Hexagonal BeDy3CrS7 from first principles

The starting structure is Materials Project mp-1191669.

VASP relaxed the atoms and the lattice in PBE, with PBE PAW potentials (Be, S, Cr_pv, Dy_3), a 520 eV cutoff, Gaussian smearing of 0.05 eV and 3×3×4 k-points along the computed cell's own vectors. The spins are collinear and spin–orbit coupling is left out, so no moment has an orbital part. An atom's moment is the part within a sphere round it, so the atoms' moments needn't add up to the cell's. In a test, such moments on V to Ni lay typically 0.2 to 0.4 μB from measured ordered moments. In a test, a search of spin orders like the one below ended with antiparallel spins for three in four known antiferromagnets, and with parallel ones for seven in eight ferromagnets.

Computing times, on virtual CPUs of a shared server
Method | k-points | Work | Runs | Total CPU time
PBE (VASP) | 3×3×4 | 1 cell of 24 atoms, relaxed | 5 | 1.7 h
A total includes any relaxation, mostly from another method's geometry, and further runs for band edges, spin states, other properties or references, whose cells and meshes can differ.

The 4f electrons of Dy are frozen in the core, as in Dy³⁺, so no computed moment includes theirs. By Hund's rules the free ion has 10 μB, from spin and orbit together, and a crystal's field can lower that. The PBE formation energy is against the pure elements, each relaxed by the same method. It includes the fitted corrections of Wang et al. (2021) that the Materials Project uses: −0.503 eV for each S. In a test on known compounds, such values lay typically 0.05 eV per atom from measured enthalpies, and over 0.18 in one case of ten. It doesn't show whether the crystal is stable against other compounds.

Property | Method and value
Net spin moment of the 24-atom cell, without the 4f electrons of Dy | PBE gives 0.00 μB
Formation energy | PBE gives −1.884 eV/atom
Volume | PBE gives 19.86 Å³ per atom

In PBE the state given has antiparallel spins that cancel, and a gap at the computed k-points. Its spins started with sizes of 4 μB on Cr. The crystal was first relaxed from a start with parallel spins, and one other pattern of signs was then tried at that geometry. That lay 106 meV per atom of Cr below the first state, so it was relaxed in its turn and is the one given. The first had parallel spins, with a net moment of 6.00 μB for this cell. An order that wasn't tried may lie lower. The relaxation kept the symmetry of the atoms and their starting spins. Any distortions of under 0.02 Å were then averaged out.

The crystal is hexagonal (P63). Its 24-atom cell in fractional coordinates:
a, b, c = 9.561, 9.561, 6.019 Å; α, β, γ = 90°, 90°, 120°
Be 0.3333 0.6667 0.1391
Be 0.6667 0.3333 0.6391
S 0.0954 0.2267 0.3144
S 0.1312 0.9046 0.3144
S 0.7733 0.8688 0.3144
S 0.9046 0.7733 0.8144
S 0.8688 0.0954 0.8144
S 0.2267 0.1312 0.8144
S 0.4217 0.5219 0.0063
S 0.1002 0.5783 0.0063
S 0.4781 0.8998 0.0063
S 0.5783 0.4781 0.5063
S 0.8998 0.4217 0.5063
S 0.5219 0.1002 0.5063
S 0.3333 0.6667 0.4896
S 0.6667 0.3333 0.9896
Cr 0 0 0.559
Cr 0 0 0.059
Dy 0.1557 0.3943 0.7274
Dy 0.2387 0.8443 0.7274
Dy 0.6057 0.7613 0.7274
Dy 0.8443 0.6057 0.2274
Dy 0.7613 0.1557 0.2274
Dy 0.3943 0.2387 0.2274

Spin moments in μB, without the 4f electrons of Dy, in the same order of atoms:
PBE: 0.00 0.00 −0.02 −0.02 −0.02 0.02 0.02 0.02 0.00 0.00 0.00 0.00 0.00 0.00 0.00 0.00 2.63 −2.63 0.00 0.00 0.00 0.00 0.00 0.00